Relaxed structures: InGaN2

Biaxial strain was applied to InGaN2 in the (11-20) plane. Positive strain is tensile. Indices refer to the conventional cell of the ordered crystal (P3m1). The atoms and the rest of the lattice relaxed, so that the only stress is the imposed one.

InGaN2 (P3m1), relaxed in AM05 (SIESTA):
{"group": "P3m1", "cell": {"a": 3.375, "c": 5.526}, "sites": [["Ga", "1a", 0, 0, 0.0044], ["In", "1c", "2/3", "1/3", 0.503], ["N", "1a", 0, 0, 0.3547], ["N", "1c", "2/3", "1/3", 0.8979]]}

InGaN2 (P3m1), -3% biaxial strain in the (11-20) plane, relaxed in PBE (VASP):
{"group": "Cm", "cell": {"a": 5.709, "b": 3.487, "c": 5.395, "beta": 90.0}, "sites": [["Ga", "2a", 0.1668, 0.5, 0.0021], ["In", "2a", 0.3303, 0, 0.4999], ["N", "2a", 0.1743, 0.5, 0.3576], ["N", "2a", 0.3286, 0, 0.9004]]}

InGaN2 (P3m1), -3% biaxial strain in the (11-20) plane, relaxed in r2SCAN (VASP):
{"group": "Cm", "cell": {"a": 5.652, "b": 3.458, "c": 5.347, "beta": 90.0}, "sites": [["Ga", "2a", 0.1679, 0.5, 0.0019], ["In", "2a", 0.3294, 0, 0.4998], ["N", "2a", 0.174, 0.5, 0.3575], ["N", "2a", 0.3288, 0, 0.9008]]}

InGaN2 (P3m1), -3% biaxial strain in the (11-20) plane, relaxed in AM05 (SIESTA):
{"group": "Cm", "cell": {"a": 5.67, "b": 3.471, "c": 5.361, "beta": 90.0}, "sites": [["Ga", "2a", 0.1668, 0.5, 0.0013], ["In", "2a", 0.3304, 0, 0.5003], ["N", "2a", 0.1749, 0.5, 0.3574], ["N", "2a", 0.3278, 0, 0.901]]}

InGaN2 (P3m1), -1.5% biaxial strain in the (11-20) plane, relaxed in PBE (VASP):
{"group": "Cm", "cell": {"a": 5.798, "b": 3.439, "c": 5.478, "beta": 90.0}, "sites": [["Ga", "2a", 0.1667, 0.5, 0.0037], ["In", "2a", 0.3319, 0, 0.5014], ["N", "2a", 0.1701, 0.5, 0.3561], ["N", "2a", 0.3313, 0, 0.8989]]}

InGaN2 (P3m1), -1.5% biaxial strain in the (11-20) plane, relaxed in r2SCAN (VASP):
{"group": "Cm", "cell": {"a": 5.74, "b": 3.407, "c": 5.429, "beta": 90.0}, "sites": [["Ga", "2a", 0.1666, 0.5, 0.0036], ["In", "2a", 0.332, 0, 0.5015], ["N", "2a", 0.1704, 0.5, 0.3558], ["N", "2a", 0.331, 0, 0.8991]]}

InGaN2 (P3m1), -1.5% biaxial strain in the (11-20) plane, relaxed in AM05 (SIESTA):
{"group": "Cm", "cell": {"a": 5.757, "b": 3.42, "c": 5.444, "beta": 90.0}, "sites": [["Ga", "2a", 0.1669, 0.5, 0.0029], ["In", "2a", 0.3318, 0, 0.502], ["N", "2a", 0.1703, 0.5, 0.3558], ["N", "2a", 0.331, 0, 0.8993]]}

InGaN2 (P3m1), +1.5% biaxial strain in the (11-20) plane, relaxed in PBE (VASP):
{"group": "Cm", "cell": {"a": 5.974, "b": 3.363, "c": 5.645, "beta": 90.0}, "sites": [["Ga", "2a", 0.3332, 0, 0.9938], ["In", "2a", 0.1654, 0.5, 0.4968], ["N", "2a", 0.1652, 0.5, 0.1034], ["N", "2a", 0.3362, 0, 0.646]]}

InGaN2 (P3m1), +1.5% biaxial strain in the (11-20) plane, relaxed in r2SCAN (VASP):
{"group": "Cm", "cell": {"a": 5.914, "b": 3.328, "c": 5.595, "beta": 90.0}, "sites": [["Ga", "2a", 0.3327, 0, 0.9937], ["In", "2a", 0.1658, 0.5, 0.4966], ["N", "2a", 0.1647, 0.5, 0.1032], ["N", "2a", 0.3367, 0, 0.6464]]}

InGaN2 (P3m1), +1.5% biaxial strain in the (11-20) plane, relaxed in AM05 (SIESTA):
{"group": "Cm", "cell": {"a": 5.933, "b": 3.339, "c": 5.61, "beta": 90.0}, "sites": [["Ga", "2a", 0.3332, 0, 0.9944], ["In", "2a", 0.1655, 0.5, 0.496], ["N", "2a", 0.1649, 0.5, 0.1033], ["N", "2a", 0.3364, 0, 0.6464]]}

InGaN2 (P3m1), +3% biaxial strain in the (11-20) plane, relaxed in PBE (VASP):
{"group": "Cm", "cell": {"a": 6.063, "b": 3.333, "c": 5.729, "beta": 90.0}, "sites": [["Ga", "2a", 0.3329, 0, 0.9928], ["In", "2a", 0.1643, 0.5, 0.4964], ["N", "2a", 0.1643, 0.5, 0.1042], ["N", "2a", 0.3384, 0, 0.6466]]}

InGaN2 (P3m1), +3% biaxial strain in the (11-20) plane, relaxed in r2SCAN (VASP):
{"group": "Cm", "cell": {"a": 6.002, "b": 3.297, "c": 5.677, "beta": 90.0}, "sites": [["Ga", "2a", 0.3322, 0, 0.9926], ["In", "2a", 0.1649, 0.5, 0.4962], ["N", "2a", 0.1636, 0.5, 0.104], ["N", "2a", 0.3393, 0, 0.6471]]}

InGaN2 (P3m1), +3% biaxial strain in the (11-20) plane, relaxed in AM05 (SIESTA):
{"group": "Cm", "cell": {"a": 6.02, "b": 3.308, "c": 5.693, "beta": 90.0}, "sites": [["Ga", "2a", 0.333, 0, 0.9933], ["In", "2a", 0.1644, 0.5, 0.4955], ["N", "2a", 0.1636, 0.5, 0.1041], ["N", "2a", 0.3389, 0, 0.6471]]}

InGaN2 (P3m1), +3% biaxial strain in the (11-20) plane, other dimensions held, relaxed in PBE (VASP):
{"group": "Cm", "cell": {"a": 6.063, "b": 3.398, "c": 5.729, "beta": 90.0}, "sites": [["Ga", "2a", 0.3329, 0, 0.993], ["In", "2a", 0.1653, 0.5, 0.4977], ["N", "2a", 0.1654, 0.5, 0.1038], ["N", "2a", 0.3364, 0, 0.6455]]}

InGaN2 (P3m1), +3% biaxial strain in the (11-20) plane, other dimensions held, relaxed in r2SCAN (VASP):
{"group": "Cm", "cell": {"a": 6.002, "b": 3.364, "c": 5.677, "beta": 90.0}, "sites": [["Ga", "2a", 0.3324, 0, 0.9929], ["In", "2a", 0.1657, 0.5, 0.4976], ["N", "2a", 0.165, 0.5, 0.1035], ["N", "2a", 0.3369, 0, 0.6459]]}

InGaN2 (P3m1), +3% biaxial strain in the (11-20) plane, other dimensions held, relaxed in AM05 (SIESTA):
{"group": "Cm", "cell": {"a": 6.02, "b": 3.375, "c": 5.693, "beta": 90.0}, "sites": [["Ga", "2a", 0.3329, 0, 0.9936], ["In", "2a", 0.1654, 0.5, 0.497], ["N", "2a", 0.165, 0.5, 0.1036], ["N", "2a", 0.3367, 0, 0.6458]]}
